Relaxed structures: PbHfO3

In PbHfO3, one Pb atom in 8 (4-fold site) was replaced by Al, In or Sb. All runs used one cell of 40 atoms, in which the atoms and the lattice relaxed.

PbHfO3 (Pbam), relaxed in PBEsol:
{"group": "Pbam", "cell": {"a": 5.839, "b": 11.696, "c": 8.151}, "sites": [["Hf", "8i", 0.2427, 0.1243, 0.2503], ["O", "4e", 0, 0, 0.2707], ["O", "4f", 0, 0.5, 0.2946], ["O", "4g", 0.2045, 0.5955, 0], ["O", "4h", 0.228, 0.6558, 0.5], ["O", "8i", 0.0282, 0.2607, 0.2199], ["Pb", "4g", 0.2114, 0.3712, 0], ["Pb", "4h", 0.2046, 0.3763, 0.5]]}

Al substituting for Pb (4-fold site) in PbHfO3 (Pbam), 1 in 8, relaxed in PBEsol:
40
Lattice="-5.8485 -0.0198 0 0 0 -8.1244 -0.0388 -11.4564 0" pbc="T T T"
O -5.402 -8.158 -6.652
O -5.839 -2.881 -6.482
O -2.919 -2.963 -6.383
O -0.182 -11.25 -6.117
Hf -4.387 -9.967 -6.118
O -2.619 -8.853 -6.116
Hf -4.428 -4.385 -6.103
Hf -1.457 -1.424 -6.099
Hf -1.536 -7.161 -6.038
O -2.971 -5.822 -5.763
O -3.077 -0.129 -5.752
O -0.148 -5.628 -5.68
Pb -1.507 -10.124 -4.062
O -4.682 -9.674 -4.062
O -1.162 -7.635 -4.062
Pb -4.598 -7.1 -4.062
Pb -1.504 -4.295 -4.062
O -4.432 -4.014 -4.062
O -1.299 -1.663 -4.062
Pb -4.323 -1.412 -4.062
O -2.971 -5.822 -2.361
O -0.148 -5.628 -2.445
O -3.077 -0.129 -2.372
Hf -1.536 -7.161 -2.086
O -0.182 -11.25 -2.008
Hf -4.387 -9.967 -2.006
O -2.619 -8.853 -2.009
Hf -4.428 -4.385 -2.021
Hf -1.457 -1.424 -2.025
O -2.919 -2.963 -1.741
O -5.839 -2.881 -1.643
O -5.402 -8.158 -1.472
O -4.053 -10.319 0
Pb -1.56 -10.089 0
Al -5.307 -7.089 0
O -1.284 -6.828 0
O -4.618 -5.381 0
Pb -1.459 -4.156 0
Pb -4.27 -1.429 0
O -1.755 -1.076 0

In substituting for Pb (4-fold site) in PbHfO3 (Pbam), 1 in 8, spin-polarized, relaxed in PBEsol:
40
Lattice="-5.8099 0.0057 0 0 0 -8.1511 0.0115 -11.6353 0" pbc="T T T"
O -2.914 -2.939 -6.502
O -5.517 -8.466 -6.414
O -0.025 -2.919 -6.436
O -2.608 -8.967 -6.219
Hf -4.376 -10.157 -6.126
Hf -1.495 -7.267 -6.118
Hf -4.358 -4.373 -6.104
Hf -1.422 -1.442 -6.107
O -0.114 -11.503 -5.983
O -2.907 -5.844 -5.829
O -3.054 -0.137 -5.803
O -0.059 -5.756 -5.703
Pb -1.66 -10.136 -4.076
O -4.317 -9.867 -4.076
O -1.247 -7.683 -4.076
Pb -4.603 -7.239 -4.076
Pb -1.474 -4.472 -4.076
O -4.283 -3.964 -4.076
O -1.606 -1.813 -4.076
Pb -4.173 -1.375 -4.076
O -0.059 -5.756 -2.448
O -2.907 -5.844 -2.322
O -3.054 -0.137 -2.348
O -0.114 -11.503 -2.169
Hf -4.376 -10.157 -2.025
Hf -1.495 -7.267 -2.033
Hf -4.358 -4.373 -2.047
Hf -1.422 -1.442 -2.044
O -2.608 -8.967 -1.932
O -5.517 -8.466 -1.737
O -0.025 -2.919 -1.715
O -2.914 -2.939 -1.65
O -4.05 -10.48 0
Pb -1.591 -10.195 0
In -4.724 -7.224 0
O -1.206 -6.938 0
O -4.527 -4.918 0
Pb -1.373 -4.234 0
Pb -4.137 -1.476 0
O -1.679 -1.051 0

Sb substituting for Pb (4-fold site) in PbHfO3 (Pbam), 1 in 8, relaxed in PBEsol:
40
Lattice="-5.8471 -0.008 0 0 0 -8.159 -0.0159 -11.6752 0" pbc="T T T"
O -5.573 -8.534 -6.575
O -0.119 -2.972 -6.355
O -3.023 -2.856 -6.295
O -0.14 -11.528 -6.08
Hf -4.376 -10.257 -6.105
O -2.652 -9.011 -6.073
Hf -1.548 -7.277 -6.122
Hf -4.338 -4.405 -6.118
Hf -1.42 -1.427 -6.12
O -3.01 -5.927 -5.88
O -0.096 -5.773 -5.82
O -3.048 -0.1 -5.767
Pb -1.499 -10.174 -4.08
O -4.679 -9.854 -4.08
O -1.162 -7.698 -4.08
Pb -4.641 -7.274 -4.08
Pb -1.185 -4.34 -4.08
O -4.565 -4.055 -4.08
O -1.545 -1.74 -4.08
Pb -4.092 -1.512 -4.08
O -3.048 -0.1 -2.392
O -3.01 -5.927 -2.279
O -0.096 -5.773 -2.339
O -0.14 -11.528 -2.08
Hf -4.376 -10.257 -2.054
O -2.652 -9.011 -2.086
Hf -1.548 -7.277 -2.037
Hf -4.338 -4.405 -2.041
Hf -1.42 -1.427 -2.039
O -3.023 -2.856 -1.864
O -0.119 -2.972 -1.804
O -5.573 -8.534 -1.584
O -4.077 -10.514 0
Pb -1.644 -10.198 0
Sb -4.704 -7.495 0
O -1.47 -7.105 0
O -4.556 -4.518 0
Pb -1.147 -4.331 0
Pb -4.148 -1.588 0
O -1.764 -1.12 0
